Relaxed structures: MoTe2

Biaxial strain was applied to MoTe2 in the (0001) plane. Positive strain is tensile. The atoms and the rest of the lattice relaxed, so that the only stress is the imposed one.

MoTe2 (P63/mmc), +3% biaxial strain in the (0001) plane, relaxed in rev-vdW-DF2 (VASP):
{"group": "P6_3/mmc", "cell": {"a": 3.64, "c": 13.849}, "sites": [["Mo", "2c", "1/3", "2/3", 0.25], ["Te", "4f", "1/3", "2/3", 0.6216]]}

MoTe2 (P63/mmc), +4.5% biaxial strain in the (0001) plane, relaxed in rev-vdW-DF2 (VASP):
{"group": "P6_3/mmc", "cell": {"a": 3.693, "c": 13.746}, "sites": [["Mo", "2c", "1/3", "2/3", 0.25], ["Te", "4f", "1/3", "2/3", 0.6219]]}

MoTe2 (P63/mmc), +4.5% biaxial strain in the (0001) plane, other dimensions held, relaxed in rev-vdW-DF2 (VASP):
{"group": "P6_3/mmc", "cell": {"a": 3.693, "c": 14.065}, "sites": [["Mo", "2c", "1/3", "2/3", 0.25], ["Te", "4f", "1/3", "2/3", 0.6246]]}
